Relaxed structures: MnGe2

In MnGe2, one Mn atom in 8 was replaced by Co or Zn. All runs used one cell of 24 atoms, in which the atoms and the lattice relaxed.

MnGe2 (I4/mcm), spin-polarized, relaxed in r2SCAN:
{"group": "I4/mcm", "cell": {"a": 5.987, "c": 5.007}, "sites": [["Ge", "8h", 0.1588, 0.3412, 0.5], ["Mn", "4a", 0, 0, 0.25]]}

Co substituting for Mn in MnGe2 (I4/mcm), 1 in 8, spin-polarized, relaxed in r2SCAN (doubtful: the cells may differ in a second way, such as a distortion that only some of them made, so their differences needn't come from the stated change):
{"group": "I422", "cell": {"a": 8.442, "c": 10.132}, "sites": [["Co", "2a", 0, 0, 0], ["Ge", "16k", 0.0928, 0.2551, 0.3855], ["Ge", "16k", 0.0947, 0.2535, 0.8872], ["Mn", "2b", 0, 0, 0.5], ["Mn", "4c", 0, 0.5, 0], ["Mn", "4d", 0, 0.5, 0.25], ["Mn", "4e", 0, 0, 0.2487]]}

Co substituting for Mn in MnGe2 (I4/mcm), 1 in 8, spin-polarized, relaxed in PBEsol:
{"group": "I422", "cell": {"a": 8.271, "c": 9.857}, "sites": [["Co", "2a", 0, 0, 0], ["Ge", "16k", 0.0938, 0.2517, 0.8757], ["Ge", "16k", 0.0939, 0.2507, 0.3767], ["Mn", "2b", 0, 0, 0.5], ["Mn", "4c", 0, 0.5, 0], ["Mn", "4d", 0, 0.5, 0.25], ["Mn", "4e", 0, 0, 0.249]]}

Zn substituting for Mn in MnGe2 (I4/mcm), 1 in 8, spin-polarized, relaxed in r2SCAN (doubtful: the cells may differ in a second way, such as a distortion that only some of them made, so their differences needn't come from the stated change):
{"group": "I422", "cell": {"a": 8.534, "c": 10.113}, "sites": [["Ge", "16k", 0.0931, 0.2557, 0.3656], ["Ge", "16k", 0.0947, 0.26, 0.8599], ["Mn", "2b", 0, 0, 0.5], ["Mn", "4c", 0, 0.5, 0], ["Mn", "4d", 0, 0.5, 0.25], ["Mn", "4e", 0, 0, 0.2445], ["Zn", "2a", 0, 0, 0]]}

Zn substituting for Mn in MnGe2 (I4/mcm), 1 in 8, spin-polarized, relaxed in PBEsol:
{"group": "I422", "cell": {"a": 8.331, "c": 9.875}, "sites": [["Ge", "16k", 0.0943, 0.2586, 0.8642], ["Ge", "16k", 0.0951, 0.2507, 0.3753], ["Mn", "2b", 0, 0, 0.5], ["Mn", "4c", 0, 0.5, 0], ["Mn", "4d", 0, 0.5, 0.25], ["Mn", "4e", 0, 0, 0.2471], ["Zn", "2a", 0, 0, 0]]}
